K4Na4Si3GeAs8 (C2)

This crystal was built from KNaGeAs2 (Ima2; itself made from K2GeAs2 by substitution) by replacing 75% of the Ge by Si in an ordered pattern.

Structure relaxed by PBE in the program VASP. Also run on that structure: the hybrid HSE06@PBE (GPAW). Relaxed separately: the machine-learned potential PET-OMAD-S.

Computing times, on virtual CPUs of a shared server
Method | k-points | One run
PBE (VASP) | 3×3×2 | not given
TPSS (VASP) | 3×3×2 | not given
HSE06@PBE (GPAW) | 2×2×1 | 80 s on 4 CPUs
PET-OMAD-S | n/a | under 1 s on 1 CPU
One run is the wall time to compute the 20-atom cell from scratch, at fixed geometry with those k-points, plus any analysis of its bands, orbitals and charges, which differs between methods.

The HSE06@PBE k-mesh misses a band edge, which was reached by a step of 0.55 eV along the PBE bands.

data_K4Na4Si3GeAs8
_symmetry_space_group_name_H-M 'C2'
_symmetry_Int_Tables_number 5
_cell_length_a 9.34
_cell_length_b 12.906
_cell_length_c 9.383
_cell_angle_alpha 90
_cell_angle_beta 92.56
_cell_angle_gamma 90
loop_
_atom_site_label
_atom_site_fract_x
_atom_site_fract_y
_atom_site_fract_z
Na1 0.0438 0.6104 0.2056
Na2 0.0406 0.1104 0.7029
K1 0.2056 0.8913 0.0423
K2 0.2076 0.395 0.5456
Si1 0.2517 0.2496 0.2533
Ge1 0 0.2475 0
Si2 0 0.7501 0.5
As1 0.218 0.1409 0.0467
As2 0.2904 0.1448 0.4626
As3 0.0399 0.3546 0.2186
As4 0.4635 0.3542 0.2886

Property | Method and value
Band gap (eV) | PBE gives 0.78, HSE06@PBE gives 1.46
Formation energy (eV/atom) | PBE gives −0.371, PET-OMAD-S gives −0.363
Volume per atom (Å³) | PBE gives 28.25, PET-OMAD-S gives 26.98
Bulk modulus (GPa) | PET-OMAD-S gives 23

In PBE the gap is indirect; the valence edge is mainly As p.

At 0 K, PET-OMAD-S finds no imaginary vibration in a supercell of 80 atoms.